Relaxed structures: Pt7Ni2

Hydrostatic pressure was applied to Pt7Ni2. The atoms and the lattice relaxed at each pressure.

Pt7Ni2 (P-31m), spin-polarized, relaxed in BEEF-vdW (VASP):
{"group": "P-31m", "cell": {"a": 4.813, "c": 6.753}, "sites": [["Ni", "2c", "1/3", "2/3", 0], ["Pt", "1a", 0, 0, 0], ["Pt", "6k", 0, 0.3376, 0.3229]]}

Pt7Ni2 (P-31m), spin-polarized, relaxed in HSEsol (our DFT code):
{"group": "P-31m", "cell": {"a": 4.73, "c": 6.607}, "sites": [["Ni", "2c", "1/3", "2/3", 0], ["Pt", "1a", 0, 0, 0], ["Pt", "6k", 0, 0.3387, 0.3225]]}

Pt7Ni2 (P-31m), at 2.5 GPa, spin-polarized, relaxed in r2SCAN (our DFT code):
{"group": "P-31m", "cell": {"a": 4.75, "c": 6.638}, "sites": [["Ni", "2c", "1/3", "2/3", 0], ["Pt", "1a", 0, 0, 0], ["Pt", "6k", 0, 0.3386, 0.3219]]}

Pt7Ni2 (P-31m), at 2.5 GPa, spin-polarized, relaxed in PBEsol (our DFT code):
{"group": "P-31m", "cell": {"a": 4.703, "c": 6.606}, "sites": [["Ni", "2c", "1/3", "2/3", 0], ["Pt", "1a", 0, 0, 0], ["Pt", "6k", 0, 0.3371, 0.3235]]}

Pt7Ni2 (P-31m), at 2.5 GPa, spin-polarized, relaxed in BEEF-vdW (VASP):
{"group": "P-31m", "cell": {"a": 4.794, "c": 6.726}, "sites": [["Ni", "2c", "1/3", "2/3", 0], ["Pt", "1a", 0, 0, 0], ["Pt", "6k", 0, 0.3375, 0.323]]}

Pt7Ni2 (P-31m), at 2.5 GPa, spin-polarized, relaxed in r2SCAN+rVV10 (our DFT code):
{"group": "P-31m", "cell": {"a": 4.732, "c": 6.612}, "sites": [["Ni", "2c", "1/3", "2/3", 0], ["Pt", "1a", 0, 0, 0], ["Pt", "6k", 0, 0.3384, 0.3221]]}

Pt7Ni2 (P-31m), at 2.5 GPa, spin-polarized, relaxed in HSE06 (our DFT code):
{"group": "P-31m", "cell": {"a": 4.755, "c": 6.649}, "sites": [["Ni", "2c", "1/3", "2/3", 0], ["Pt", "1a", 0, 0, 0], ["Pt", "6k", 0, 0.3386, 0.3225]]}

Pt7Ni2 (P-31m), at 2.5 GPa, spin-polarized, relaxed in HSEsol (our DFT code):
{"group": "P-31m", "cell": {"a": 4.716, "c": 6.585}, "sites": [["Ni", "2c", "1/3", "2/3", 0], ["Pt", "1a", 0, 0, 0], ["Pt", "6k", 0, 0.3386, 0.3226]]}

Pt7Ni2 (P-31m), at 5 GPa, spin-polarized, relaxed in r2SCAN (our DFT code):
{"group": "P-31m", "cell": {"a": 4.735, "c": 6.616}, "sites": [["Ni", "2c", "1/3", "2/3", 0], ["Pt", "1a", 0, 0, 0], ["Pt", "6k", 0, 0.3385, 0.322]]}

Pt7Ni2 (P-31m), at 5 GPa, spin-polarized, relaxed in PBEsol (our DFT code):
{"group": "P-31m", "cell": {"a": 4.69, "c": 6.585}, "sites": [["Ni", "2c", "1/3", "2/3", 0], ["Pt", "1a", 0, 0, 0], ["Pt", "6k", 0, 0.3372, 0.3235]]}

Pt7Ni2 (P-31m), at 5 GPa, spin-polarized, relaxed in BEEF-vdW (VASP):
{"group": "P-31m", "cell": {"a": 4.777, "c": 6.701}, "sites": [["Ni", "2c", "1/3", "2/3", 0], ["Pt", "1a", 0, 0, 0], ["Pt", "6k", 0, 0.3375, 0.3231]]}

Pt7Ni2 (P-31m), at 5 GPa, spin-polarized, relaxed in r2SCAN+rVV10 (our DFT code):
{"group": "P-31m", "cell": {"a": 4.718, "c": 6.592}, "sites": [["Ni", "2c", "1/3", "2/3", 0], ["Pt", "1a", 0, 0, 0], ["Pt", "6k", 0, 0.3384, 0.3222]]}

Pt7Ni2 (P-31m), at 5 GPa, spin-polarized, relaxed in HSE06 (our DFT code):
{"group": "P-31m", "cell": {"a": 4.74, "c": 6.625}, "sites": [["Ni", "2c", "1/3", "2/3", 0], ["Pt", "1a", 0, 0, 0], ["Pt", "6k", 0, 0.3386, 0.3226]]}

Pt7Ni2 (P-31m), at 5 GPa, spin-polarized, relaxed in HSEsol (our DFT code):
{"group": "P-31m", "cell": {"a": 4.703, "c": 6.564}, "sites": [["Ni", "2c", "1/3", "2/3", 0], ["Pt", "1a", 0, 0, 0], ["Pt", "6k", 0, 0.3386, 0.3226]]}

Pt7Ni2 (P-31m), at 7.5 GPa, spin-polarized, relaxed in r2SCAN (our DFT code):
{"group": "P-31m", "cell": {"a": 4.721, "c": 6.596}, "sites": [["Ni", "2c", "1/3", "2/3", 0], ["Pt", "1a", 0, 0, 0], ["Pt", "6k", 0, 0.3385, 0.3221]]}

Pt7Ni2 (P-31m), at 7.5 GPa, spin-polarized, relaxed in PBEsol (our DFT code):
{"group": "P-31m", "cell": {"a": 4.677, "c": 6.565}, "sites": [["Ni", "2c", "1/3", "2/3", 0], ["Pt", "1a", 0, 0, 0], ["Pt", "6k", 0, 0.3372, 0.3236]]}

Pt7Ni2 (P-31m), at 7.5 GPa, spin-polarized, relaxed in BEEF-vdW (VASP):
{"group": "P-31m", "cell": {"a": 4.761, "c": 6.677}, "sites": [["Ni", "2c", "1/3", "2/3", 0], ["Pt", "1a", 0, 0, 0], ["Pt", "6k", 0, 0.3375, 0.3232]]}

Pt7Ni2 (P-31m), at 7.5 GPa, spin-polarized, relaxed in r2SCAN+rVV10 (our DFT code):
{"group": "P-31m", "cell": {"a": 4.704, "c": 6.572}, "sites": [["Ni", "2c", "1/3", "2/3", 0], ["Pt", "1a", 0, 0, 0], ["Pt", "6k", 0, 0.3384, 0.3223]]}

Pt7Ni2 (P-31m), at 7.5 GPa, spin-polarized, relaxed in HSE06 (our DFT code):
{"group": "P-31m", "cell": {"a": 4.726, "c": 6.603}, "sites": [["Ni", "2c", "1/3", "2/3", 0], ["Pt", "1a", 0, 0, 0], ["Pt", "6k", 0, 0.3386, 0.3227]]}

Pt7Ni2 (P-31m), at 7.5 GPa, spin-polarized, relaxed in HSEsol (our DFT code):
{"group": "P-31m", "cell": {"a": 4.69, "c": 6.545}, "sites": [["Ni", "2c", "1/3", "2/3", 0], ["Pt", "1a", 0, 0, 0], ["Pt", "6k", 0, 0.3386, 0.3227]]}
